Crystal record: Ca6N2AsP (Pmn21)

Ca6N2AsP was built from Ca3NAs (Pnma) by replacing 50% of the As by P in an ordered pattern.

We optimised the atoms and lattice with plane-wave PBEsol in Quantum ESPRESSO, keeping the symmetry. We then ran the hybrid HSE06+D3(BJ) (VASP) and mBJ (VASP) on the result. For comparison we relaxed it with the machine-learned potential PET-MAD-S 1.6.

Computing times, on virtual CPUs of a shared server
Method | k-points | One run
PBEsol (Quantum ESPRESSO) | 3×2×3 | 3.1 min on 6 CPUs
mBJ (VASP) | 3×2×3 | not given
HSE06+D3(BJ) (VASP) | 2×1×2 | not given
PET-MAD-S 1.6 | n/a | under 1 s on 1 CPU
One run is the wall time to compute the 20-atom cell from scratch, at fixed geometry with those k-points, plus any analysis of its bands, orbitals and charges, which differs between methods.

The formation energy's elemental references include orthorhombic P.

data_Ca6N2AsP
_symmetry_space_group_name_H-M 'Pmn21'
_symmetry_Int_Tables_number 31
_cell_length_a 9.39
_cell_length_b 6.645
_cell_length_c 6.603
_cell_angle_alpha 90
_cell_angle_beta 90
_cell_angle_gamma 90
loop_
_atom_site_label
_atom_site_fract_x
_atom_site_fract_y
_atom_site_fract_z
N1 0.2504 0.2481 0.0001
Ca1 0 0.76 0.5574
Ca2 0 0.2633 0.9522
Ca3 0.2801 0.0404 0.7093
Ca4 0.2247 0.4655 0.2845
P1 0 0.7165 0.0063
As1 0 0.2263 0.4964

Property | Method and value
Band gap (eV) | PBEsol gives 1.00, HSE06+D3(BJ) gives 1.92, mBJ gives 1.82
Formation energy (eV/atom) | PBEsol gives −1.157, PET-MAD-S 1.6 gives −1.273
Volume per atom (Å³) | PBEsol gives 20.60, PET-MAD-S 1.6 gives 21.06
Bulk modulus (GPa) | PET-MAD-S 1.6 gives 63
Harmonic-mean electron mass (m_e) | PBEsol gives 0.401, mBJ gives 0.527
Harmonic-mean hole mass (m_e) | PBEsol gives 0.34, mBJ gives 0.53

In PBEsol the gap is direct; the valence edge is mainly N p; the conduction edge is mainly Ca d.

At 0 K, PET-MAD-S 1.6 finds no imaginary vibration in a supercell of 80 atoms.